In4AsPBi2 (I-4)

This crystal was built from In2AsBi (I-42d) by replacing 50% of the As by P in an ordered pattern.

How was it computed?
Our DFT code relaxed the cell in r2SCAN, with our DFT code's soft PAW datasets, plane waves to 500 eV, Gaussian smearing of 0.02 eV. A copy was also relaxed with PBEsol (our DFT code) and the machine-learned potential PET-MAD-S 1.6+D3(BJ).

Computing times, on virtual CPUs of a shared AMD EPYC server
Method | k-points | One run
r2SCAN (our DFT code) | 6×6×6 | 1.7 min on 1 CPU
PBEsol (our DFT code) | 6×6×6 | 64 s on 1 CPU
LAK (VASP) | 6×6×6 | not given
MS0 (VASP) | 6×6×6 | not given
HSE06 (our DFT code) | 3×3×3 | 67 s on 1 CPU
HISS (our DFT code) | 3×3×3 | 79 s on 1 CPU
PET-MAD-S 1.6+D3(BJ) | n/a | under 1 s on 1 CPU
One run is the wall time to compute the 8-atom cell from scratch, at fixed geometry with those k-points, plus any analysis of its bands, orbitals and charges, which differs between methods. Semilocal runs correct the energies, forces and stresses of HSE06 (our DFT code) and HISS (our DFT code) for a coarse k-mesh, and a single run's time leaves them out.

The formation energy's elemental references include orthorhombic P.

Where are the atoms?
The crystal is tetragonal (I-4). Its primitive cell in JSON:
{"lattice_angstrom": [[-3.1958, 3.1958, 6.3189], [3.1958, -3.1958, 6.3189], [3.1958, 3.1958, -6.3189]], "species": ["P", "As", "In", "In", "In", "In", "Bi", "Bi"], "fractional": [[0.25, 0.75, 0.5], [0.5, 0.5, 0.0], [0.5858, 0.6287, 0.4686], [0.3713, 0.84, 0.9571], [0.16, 0.1171, 0.5314], [0.8829, 0.4142, 0.0429], [0.75, 0.25, 0.5], [0.0, 0.0, 0.0]]}

What does the calculation predict?
Method | Formation energy (eV/atom) | Volume per atom (Å³) | Bulk modulus (GPa) | Shear modulus (GPa)
r2SCAN | −0.202 | 32.27 | n/a | n/a
PBEsol | −0.048 | 31.79 | 46 | 21
PET-MAD-S 1.6+D3(BJ) | −0.178 | 31.58 | 49 | 23

It has no band gap in r2SCAN. It has none in HSE06 or HISS either.

What is known of its stability?
At 0 K, r2SCAN finds no imaginary vibration at the zone centre.